Relaxed structures: BaPd2Bi3

One point defect at a time was put into BaPd2Bi3: Ba vacancy; C interstitial; H interstitial. The perfect cell has 24 atoms. Its lattice was held, and the atoms relaxed.

BaPd2Bi3 (R-3m), relaxed in r2SCAN:
{"group": "R-3m", "cell": {"a": 8.78, "c": 16.538}, "sites": [["Ba", "6c", 0, 0, 0.2225], ["Bi", "18h", 0.008, 0.504, 0.2644], ["Pd", "3a", 0, 0, 0], ["Pd", "9e", 0, 0.5, 0]]}

BaPd2Bi3 (R-3m), relaxed in PBEsol:
{"group": "R-3m", "cell": {"a": 8.707, "c": 16.006}, "sites": [["Ba", "6c", 0, 0, 0.2244], ["Bi", "18h", 0.0085, 0.5043, 0.2611], ["Pd", "3a", 0, 0, 0], ["Pd", "9e", 0, 0.5, 0]]}

A neutral Ba vacancy in BaPd2Bi3 (R-3m), 24-atom cell, relaxed in r2SCAN:
{"group": "R3m", "cell": {"a": 8.78, "c": 33.076}, "sites": [["Ba", "3a", 0, 0, 0.114], ["Ba", "3a", 0, 0, 0.3881], ["Ba", "3a", 0, 0, 0.6101], ["Bi", "9b", 0.0077, 0.5039, 0.8677], ["Bi", "9b", 0.0118, 0.5059, 0.6294], ["Bi", "9b", 0.0141, 0.507, 0.3658], ["Bi", "9b", 0.1719, 0.3438, 0.468], ["Pd", "3a", 0, 0, 0.0047], ["Pd", "3a", 0, 0, 0.5005], ["Pd", "9b", 0.0067, 0.5034, 0.996], ["Pd", "9b", 0.0132, 0.5066, 0.5047]]}

A neutral Ba vacancy in BaPd2Bi3 (R-3m), 24-atom cell, relaxed in PBEsol:
{"group": "R3m", "cell": {"a": 8.707, "c": 32.012}, "sites": [["Ba", "3a", 0, 0, 0.3881], ["Ba", "3a", 0, 0, 0.6131], ["Ba", "3a", 0, 0, 0.8839], ["Bi", "9b", 0.0202, 0.5101, 0.8666], ["Bi", "9b", 0.1685, 0.337, 0.4632], ["Bi", "9b", 0.1732, 0.3465, 0.7084], ["Bi", "9b", 0.1748, 0.3496, 0.9663], ["Pd", "3a", 0, 0, 0.5021], ["Pd", "3a", 0, 0, 0.9963], ["Pd", "9b", 0.1707, 0.3414, 0.3394], ["Pd", "9b", 0.1758, 0.3517, 0.8241]]}

A neutral C interstitial in BaPd2Bi3 (R-3m), 24-atom cell, relaxed in r2SCAN:
{"group": "R-3m", "cell": {"a": 8.78, "c": 33.076}, "sites": [["Ba", "6c", 0, 0, 0.1395], ["Ba", "6c", 0, 0, 0.3589], ["Bi", "18h", 0.0015, 0.5007, 0.617], ["Bi", "18h", 0.0466, 0.5233, 0.1217], ["C", "3b", 0, 0, 0.5], ["Pd", "6c", 0, 0, 0.2445], ["Pd", "18h", 0.0029, 0.5014, 0.747]]}

A neutral C interstitial in BaPd2Bi3 (R-3m), 24-atom cell, relaxed in PBEsol:
{"group": "R-3m", "cell": {"a": 8.707, "c": 32.012}, "sites": [["Ba", "6c", 0, 0, 0.1395], ["Ba", "6c", 0, 0, 0.3613], ["Bi", "18h", 0.0001, 0.5001, 0.8808], ["Bi", "18h", 0.042, 0.521, 0.6219], ["C", "3a", 0, 0, 0], ["Pd", "6c", 0, 0, 0.2553], ["Pd", "18h", 0.0048, 0.5024, 0.2461]]}

A neutral H interstitial in BaPd2Bi3 (R-3m), 24-atom cell, relaxed in r2SCAN:
{"group": "R-3m", "cell": {"a": 8.78, "c": 33.076}, "sites": [["Ba", "6c", 0, 0, 0.1386], ["Ba", "6c", 0, 0, 0.3601], ["Bi", "18h", 0.002, 0.501, 0.6163], ["Bi", "18h", 0.0223, 0.5111, 0.1197], ["H", "3b", 0, 0, 0.5], ["Pd", "6c", 0, 0, 0.2448], ["Pd", "18h", 0.0006, 0.5003, 0.2507]]}

A neutral H interstitial in BaPd2Bi3 (R-3m), 24-atom cell, relaxed in PBEsol:
{"group": "R-3m", "cell": {"a": 8.707, "c": 32.012}, "sites": [["Ba", "6c", 0, 0, 0.139], ["Ba", "6c", 0, 0, 0.3622], ["Bi", "18h", 0.0031, 0.5016, 0.1183], ["Bi", "18h", 0.0215, 0.5108, 0.6209], ["H", "3a", 0, 0, 0], ["Pd", "6c", 0, 0, 0.2544], ["Pd", "18h", 0, 0.5, 0.2489]]}
